Relaxed structures: Mn4FeAl5

One point defect at a time was put into Mn4FeAl5: Al vacancy (site 1 of 3); Mn vacancy (site 1 of 2); Mn vacancy (site 2 of 2). The perfect cell has 40 atoms. Its lattice was held, and the atoms relaxed.

A neutral Al vacancy (site 1 of 3) in Mn4FeAl5 (P4/mmm), 40-atom cell, spin-polarized, relaxed in PBEsol (doubtful):
{"group": "I4/mmm", "cell": {"a": 5.565, "c": 32.11}, "sites": [["Al", "2a", 0, 0, 0], ["Al", "4c", 0, 0.5, 0], ["Al", "4e", 0, 0, 0.0998], ["Al", "4e", 0, 0, 0.2054], ["Al", "4e", 0, 0, 0.2953], ["Al", "4e", 0, 0, 0.3973], ["Al", "8g", 0, 0.5, 0.1014], ["Al", "8g", 0, 0.5, 0.205], ["Fe", "8f", 0.25, 0.25, 0.25], ["Mn", "16m", 0.2421, 0.2421, 0.4509], ["Mn", "16m", 0.2476, 0.2476, 0.1531]]}

A neutral Mn vacancy (site 2 of 2) in Mn4FeAl5 (P4/mmm), 40-atom cell, spin-polarized, relaxed in PBEsol (doubtful):
{"group": "I4mm", "cell": {"a": 5.565, "c": 32.11}, "sites": [["Al", "8c", 0.2467, 0.2467, 0.1482], ["Al", "8c", 0.2471, 0.2471, 0.2481], ["Al", "8c", 0.2491, 0.2491, 0.8523], ["Al", "8c", 0.2495, 0.2495, 0.5454], ["Al", "8c", 0.2498, 0.2498, 0.4559], ["Fe", "2a", 0, 0, 0.0009], ["Fe", "2a", 0, 0, 0.5007], ["Fe", "4b", 0, 0.5, 0.0007], ["Mn", "2a", 0, 0, 0.0958], ["Mn", "2a", 0, 0, 0.3017], ["Mn", "2a", 0, 0, 0.4036], ["Mn", "2a", 0, 0, 0.5971], ["Mn", "2a", 0, 0, 0.6978], ["Mn", "2a", 0, 0, 0.8], ["Mn", "2a", 0, 0, 0.9043], ["Mn", "4b", 0, 0.5, 0.0977], ["Mn", "4b", 0, 0.5, 0.198], ["Mn", "4b", 0, 0.5, 0.2993], ["Mn", "4b", 0, 0.5, 0.4042]]}
